Computed properties of Y2Sc2In2GaN7 (Imm2)

This crystal was built from Y2Sc2In3N7 (Imm2; itself made from ScN by substitution) by replacing 33.3% of the In by Ga in an ordered pattern.

Method
PBEsol: plane-wave DFT, gave the structure
HSEsol: hybrid DFT, at the PBEsol geometry
PET-OMat-S: machine-learned potential, relaxed for itself

Computing times, on virtual CPUs of a shared Intel Xeon (Granite Rapids) server
Method | k-points | One run
PBEsol | 7×7×7 | 5.2 min on 1 CPU
r2SCAN | 7×7×7 | 93 s on 2 CPUs
HSEsol | 4×4×4 | 3.7 min on 4 CPUs
PET-OMat-S | n/a | under 1 s on 1 CPU
One run is the wall time to compute the 14-atom cell from scratch, at fixed geometry with those k-points, plus any analysis of its bands, orbitals and charges, which differs between methods.

A machine-learned potential finds that this structure, once disturbed, distorts and gains at least 13 meV per atom.

Structure
The crystal is orthorhombic (Imm2). Its primitive cell in extended XYZ format, in Å:
14
Lattice="-3.264 0 0 0 4.6832 0 1.632 -2.3416 -11.2707" pbc="T T T"
N -1.632 0 -8.087
N -1.632 0 -4.801
N -1.632 0 -1.669
N 0 2.342 -9.554
N 0 2.342 -6.37
N 0 2.342 -3.147
N 0 2.342 -0.191
Sc -1.632 2.342 -8.045
Sc -1.632 2.342 -4.74
Y 0 0 -0.068
Y 0 0 -6.417
Ga -1.632 2.342 -1.658
In 0 0 -9.671
In 0 0 -3.206

Y has 6 N at 2.29 to 2.42 Å; Sc has 6 N at 2.22 to 2.34 Å; In has 6 N at 2.24 to 2.42 Å.

Stability
At 0 K, PBEsol finds it unstable, with imaginary vibration at the zone centre (down to 177i cm⁻¹).

Properties
Property | Method and value
Band gap (eV) | PBEsol gives 1.21, HSEsol gives 2.25
Formation energy (eV/atom) | PBEsol gives −1.007, PET-OMat-S gives −0.933
Volume per atom (Å³) | PBEsol gives 12.31, PET-OMat-S gives 12.73
Harmonic-mean electron mass (m_e) | PBEsol gives 0.377
Harmonic-mean hole mass (m_e) | PBEsol gives 0.48

In PBEsol the gap is nearly direct; the valence edge is mainly N p; the conduction edge is mainly Sc d and Y d.